Crystal record: ZrPb2O6 (C222)

This crystal was derived from GeSi2O6 (C222; itself made from SiO2 by substitution) by replacing Ge by Zr, then replacing Si by Pb.

We optimised the atoms and lattice with plane-wave PBE in VASP, keeping the symmetry. We then ran the hybrid HSE06@PBE (GPAW) and SCAN (VASP) on the result. For comparison we relaxed it with the machine-learned potential MACE-MPA-0.

Computing times, on virtual CPUs of a shared server
Method | k-points | One run
PBE (VASP) | 5×5×4 | not given
SCAN (VASP) | 5×5×4 | not given
HSE06@PBE (GPAW) | 3×3×2 | 2.8 min on 4 CPUs
MACE-MPA-0 | n/a | under 1 s on 1 CPU
One run is the wall time to compute the 9-atom cell from scratch, at fixed geometry with those k-points, plus any analysis of its bands, orbitals and charges, which differs between methods.

A machine-learned potential finds that this structure, once disturbed, distorts and gains at least 109 meV per atom. Spin-orbit coupling is left out of the properties listed below, though the crystal holds Pb.

Band gap (eV): PBE gives 1.51, HSE06@PBE gives 3.01, SCAN gives 1.77
Formation energy (eV/atom): PBE gives −1.394, MACE-MPA-0 gives −1.527
Volume per atom (Å³): PBE gives 26.57, MACE-MPA-0 gives 27.04

In PBE the gap is direct; the valence edge is mainly O p; the conduction edge is mainly O p and Pb s.

At 0 K, MACE-MPA-0 finds it unstable, with imaginary vibration at the zone centre (down to 58i cm⁻¹).

data_ZrPb2O6
_symmetry_space_group_name_H-M 'C222'
_symmetry_Int_Tables_number 21
_cell_length_a 6.329
_cell_length_b 10.988
_cell_length_c 6.876
_cell_angle_alpha 90
_cell_angle_beta 90
_cell_angle_gamma 90
loop_
_atom_site_label
_atom_site_fract_x
_atom_site_fract_y
_atom_site_fract_z
O1 0 0.1761 0.5
O2 0.3273 0.1045 0.1661
Pb1 0.25 0.25 0.3406
Zr1 0 0.5 0

Zr has 4 O at 1.95 Å; Pb has 4 O at 2.06 to 2.09 Å.